Monoclinic In3B2Sb3P2 from first principles

In3B2Sb3P2 was modelled from In3Ga2Sb5 (C2/m; itself made from InSb by substitution) by replacing Ga by Au, then replacing 40% of the Sb by P in an ordered pattern, then replacing Au by B.

VASP relaxed the cell in PBEsol, with PBE PAW potentials (B, P, In_d, Sb), a 520 eV cutoff, Gaussian smearing of 0.1 eV.

Computing times, on virtual CPUs of a shared Intel Xeon server
Method | k-points | One run
PBEsol (VASP) | 8×8×8 | 2.6 min on 6 CPUs
r2SCAN (VASP) | 8×8×8 | 5 min on 8 CPUs
MGGAC (VASP) | 8×8×8 | 4 min on 8 CPUs
One run is the wall time to compute the 10-atom cell from scratch, at fixed geometry with those k-points, plus any analysis of its bands, orbitals and charges, which differs between methods.

The cell's proportions changed by 62% as it relaxed. A machine-learned potential finds that this structure, once disturbed, distorts and gains at least 41 meV per atom. In a related crystal, the density of states at E_F still moved on a denser k-mesh. The formation energy's elemental references include orthorhombic P. The density of states is a broadened average over interpolated bands, and can be 20% or more from the value at the Fermi level itself.

The crystal is monoclinic (C2/m). Its primitive cell in extended XYZ format, in Å:
10
Lattice="0 -3.1704 0 -8.6064 1.5852 -1.2929 -3.905 1.5852 -8.1762" pbc="T T T"
B -2.8 0 -2.908
B -9.712 0 -6.561
In -6.256 1.585 -4.735
In -6.597 0 -7.53
In -5.915 0 -1.939
Sb -3.319 0 -5.169
Sb 0 0 0
Sb -9.192 0 -4.3
P -9.17 1.585 -7.473
P -3.342 -1.585 -1.996

In PBEsol it is unstable against its elements.

Method | Formation energy (eV/atom) | Volume per atom (Å³) | Density of states at E_F (states/eV per atom)
PBEsol | 0.227 | 20.71 | 0.44

It has no band gap in PBEsol. The machine-learned potential PET-MAD-S 1.6 has no result, as it relaxes the crystal to another structure.